Relaxed structures: HfSSe

One point defect at a time was put into HfSSe: H interstitial; Cu interstitial. The perfect cell has 27 atoms. Its lattice was held, and the atoms relaxed.

A neutral H interstitial in HfSSe (P3m1), 27-atom cell, relaxed in PBE+D3(BJ) (VASP):
{"group": "R3m", "cell": {"a": 10.969, "c": 17.784}, "sites": [["H", "3a", 0, 0, 0.7361], ["Hf", "9b", 0.2169, 0.4338, 0.5577], ["Hf", "9b", 0.2214, 0.1107, 0.2207], ["Hf", "9b", 0.2218, 0.4437, 0.2175], ["S", "3a", 0, 0, 0.1411], ["S", "3a", 0, 0, 0.4725], ["S", "3a", 0, 0, 0.813], ["S", "18c", 0.0017, 0.3348, 0.4742], ["Se", "9b", 0.1087, 0.2173, 0.6464], ["Se", "9b", 0.1097, 0.5548, 0.9784], ["Se", "9b", 0.1107, 0.2214, 0.9784]]}

A neutral Cu interstitial in HfSSe (P3m1), 27-atom cell, spin-polarized, relaxed in PBE+D3(BJ) (VASP):
{"group": "R3m", "cell": {"a": 10.969, "c": 17.784}, "sites": [["Cu", "3a", 0, 0, 0.9472], ["Hf", "3a", 0, 0, 0.114], ["Hf", "3a", 0, 0, 0.4389], ["Hf", "3a", 0, 0, 0.7724], ["Hf", "18c", 0.0014, 0.3342, 0.7729], ["S", "9b", 0.1091, 0.2182, 0.0272], ["S", "9b", 0.1094, 0.5547, 0.0275], ["S", "9b", 0.1109, 0.2218, 0.6937], ["Se", "9b", 0.2205, 0.4411, 0.5324], ["Se", "9b", 0.2207, 0.4415, 0.8671], ["Se", "9b", 0.222, 0.444, 0.1976]]}
